LaBiO3 (R3m)

This crystal was derived from LaRuO3 (R3m; itself made from BiFeO3 by substitution) by replacing Ru by Bi.

How was it computed?
VASP relaxed the cell in r2SCAN, with PBE PAW potentials (O, La, Bi_d), a 520 eV cutoff, Gaussian smearing of 0.1 eV. A copy was also relaxed with PBEsol (VASP) and the machine-learned potential PET-OMat-S.

Computing times, on virtual CPUs of a shared Intel Xeon server
Method | k-points | One run
r2SCAN (VASP) | 10×10×10 | not given
r2SCAN (GPAW) | 10×10×10 | 5.1 min on 8 CPUs
PBEsol (VASP) | 10×10×10 | not given
SCAN (VASP) | 10×10×10 | not given
PET-OMat-S | n/a | under 1 s on 1 CPU
One run is the wall time to compute the 5-atom cell from scratch, at fixed geometry with those k-points, plus any analysis of its bands, orbitals and charges, which differs between methods.

A machine-learned potential finds that this structure, once disturbed, distorts and gains at least 276 meV per atom. Spin-orbit coupling is left out of the properties listed below, though the crystal holds Bi.

What does the calculation predict?
Band gap (eV): r2SCAN gives 2.46, PBEsol gives 2.13
Formation energy (eV/atom): r2SCAN gives −2.181, PBEsol gives −2.069
Volume per atom (Å³): r2SCAN gives 19.11, PBEsol gives 18.96, PET-OMat-S gives 20.15
Harmonic-mean electron mass (m_e): r2SCAN gives 0.631, PBEsol gives 0.610
Harmonic-mean hole mass (m_e): r2SCAN gives 0.75, PBEsol gives 0.75

In r2SCAN the gap is indirect; the valence edge is mainly O p and Bi s.

What is known of its stability?
At 0 K, PET-OMat-S finds it unstable against strain.

Where are the atoms?
The crystal is trigonal (R3m). Its primitive cell in JSON:
{"lattice_angstrom": [[3.2133, 1.8552, 2.6713], [-3.2133, 1.8552, 2.6713], [0.0, -3.7104, 2.6713]], "species": ["O", "O", "O", "Bi", "La"], "fractional": [[0.8873, 0.8873, 0.4493], [0.8873, 0.4493, 0.8873], [0.4493, 0.8873, 0.8873], [0.9588, 0.9588, 0.9588], [0.5444, 0.5444, 0.5444]]}

La has 3 O at 2.27 Å; Bi has 6 O at 2.28 to 2.38 Å.